Relaxed structures: Y3In3TiS8

In Y3In3TiS8, one S atom in 16 (5-fold site) was replaced by Cl or Se. All runs used one cell of 30 atoms, in which the atoms and the lattice relaxed.

Y3In3TiS8 (R-3m), relaxed in SOGGA11 (VASP):
{"group": "R-3m", "cell": {"a": 7.64, "c": 21.537}, "sites": [["In", "9e", 0, 0.5, 0], ["S", "6c", 0, 0, 0.2395], ["S", "18h", 0.0302, 0.5151, 0.2358], ["Ti", "3b", 0, 0, 0.5], ["Y", "9d", 0, 0.5, 0.5]]}

Y3In3TiS8 (R-3m), relaxed in r2SCAN+D3(BJ) (our DFT code):
{"group": "R-3m", "cell": {"a": 7.694, "c": 21.952}, "sites": [["In", "9e", 0, 0.5, 0], ["S", "6c", 0, 0, 0.2361], ["S", "18h", 0.0285, 0.5143, 0.2324], ["Ti", "3b", 0, 0, 0.5], ["Y", "9d", 0, 0.5, 0.5]]}

Se substituting for S (5-fold site) in Y3In3TiS8 (R-3m), 1 in 16, relaxed in r2SCAN (our DFT code):
30
Lattice="3.882 -6.7247 -0.0221 7.7647 0.0004 -0.0221 -0.0422 4.5078 14.847" pbc="T T T"
In 1.974 -3.29 0.024
In 3.836 -0.064 0.024
S 7.744 -4.471 2.143
S 3.857 -4.262 2.267
S 2.086 -1.205 2.316
S 5.62 -1.209 2.267
Y 5.804 -5.582 3.69
Y 9.682 -5.59 3.664
Ti 3.846 -2.221 3.704
Y 7.736 -2.236 3.69
S 5.643 -3.258 5.141
S 9.853 -3.262 5.124
S 3.869 -0.177 5.146
S 7.743 0.013 5.191
In 3.871 -4.481 7.358
In 5.816 -1.112 7.358
In 9.672 -1.1 7.417
S 3.858 -2.227 9.567
S 7.747 -2.02 9.68
S 1.741 1.025 9.702
S 5.981 1.03 9.653
Y 3.88 0.018 11.086
Ti 7.704 0.035 11.092
Y 1.918 3.376 11.112
Y 5.807 3.356 11.086
S 5.966 -1.007 12.53
S 7.738 2.061 12.53
S 3.869 2.25 12.594
Se 9.562 -1.037 12.709
In 5.785 1.143 14.763

Se substituting for S (5-fold site) in Y3In3TiS8 (R-3m), 1 in 16, relaxed in PBEsol (our DFT code):
30
Lattice="3.8176 -6.615 -0.0203 7.6375 0.0013 -0.0203 -0.0384 4.433 14.5179" pbc="T T T"
In 1.927 -3.228 0.021
In 3.759 -0.055 0.021
S 7.619 -4.399 2.051
S 3.794 -4.191 2.175
S 2.053 -1.185 2.219
S 5.527 -1.19 2.175
Y 5.709 -5.492 3.608
Y 9.525 -5.499 3.586
Ti 3.79 -2.188 3.627
Y 7.611 -2.198 3.608
S 5.548 -3.203 5.065
S 9.693 -3.207 5.052
S 3.806 -0.176 5.073
S 7.619 0.012 5.119
In 5.729 -1.098 7.223
In 9.521 -1.086 7.222
In -0.002 2.203 7.243
S 3.8 -2.194 9.31
S 7.618 -1.986 9.424
S 1.712 1.011 9.445
S 5.888 1.011 9.391
Y 3.822 0.02 10.834
Y 5.713 3.296 10.834
Ti 7.591 0.028 10.854
Y 1.888 3.321 10.872
S 5.869 -0.989 12.297
S 7.611 2.029 12.297
S 3.808 2.212 12.361
Se 9.404 -1.018 12.459
In 5.68 1.131 14.466

Se substituting for S (5-fold site) in Y3In3TiS8 (R-3m), 1 in 16, relaxed in SOGGA11 (VASP):
30
Lattice="3.8274 -6.6339 -0.0177 7.6588 0.0023 -0.0177 -0.0334 4.4434 14.3917" pbc="T T T"
In 1.927 -3.24 0.022
In 3.77 -0.048 0.022
S 7.645 -4.414 1.986
S 3.807 -4.199 2.102
S 2.063 -1.191 2.141
S 5.54 -1.198 2.102
Y 5.726 -5.511 3.578
Y 9.555 -5.516 3.561
Ti 3.809 -2.199 3.598
Y 7.636 -2.204 3.578
S 5.559 -3.209 5.074
S 9.729 -3.211 5.065
S 3.818 -0.186 5.083
S 7.643 0.011 5.134
In 5.741 -1.102 7.165
In 9.551 -1.09 7.166
In -0.002 2.213 7.183
S 3.817 -2.204 9.184
S 7.637 -1.989 9.287
S 1.714 1.014 9.305
S 5.912 1.011 9.252
Y 3.84 0.022 10.74
Y 5.733 3.3 10.74
Ti 7.621 0.024 10.764
Y 1.897 3.329 10.787
S 5.889 -0.987 12.25
S 7.631 2.03 12.25
S 3.824 2.216 12.314
Se 9.417 -1.013 12.391
In 5.704 1.131 14.349

Se substituting for S (5-fold site) in Y3In3TiS8 (R-3m), 1 in 16, relaxed in r2SCAN+D3(BJ) (our DFT code):
30
Lattice="3.8557 -6.6799 -0.0221 7.7128 0.0008 -0.0221 -0.042 4.478 14.6749" pbc="T T T"
In 1.948 -3.259 0.017
In 3.796 -0.058 0.017
S 7.692 -4.441 2.092
S 3.83 -4.236 2.215
S 5.583 -1.199 2.215
S 2.069 -1.195 2.264
Y 9.617 -5.552 3.62
Y 5.765 -5.544 3.646
Y 7.684 -2.22 3.646
Ti 3.823 -2.207 3.662
S 5.607 -3.237 5.102
S 9.783 -3.241 5.087
S 3.843 -0.171 5.109
S 7.692 0.013 5.149
In 5.783 -1.107 7.29
In 9.611 -1.095 7.306
In -0.005 2.225 7.312
S 3.834 -2.214 9.432
S 7.695 -2.01 9.544
S 5.94 1.024 9.515
S 1.733 1.021 9.566
Y 3.856 0.019 10.955
Ti 7.66 0.031 10.968
Y 5.769 3.332 10.955
Y 1.906 3.353 10.986
S 5.923 -1.002 12.409
S 7.686 2.052 12.409
S 3.844 2.235 12.469
Se 9.504 -1.033 12.584
In 5.735 1.143 14.615
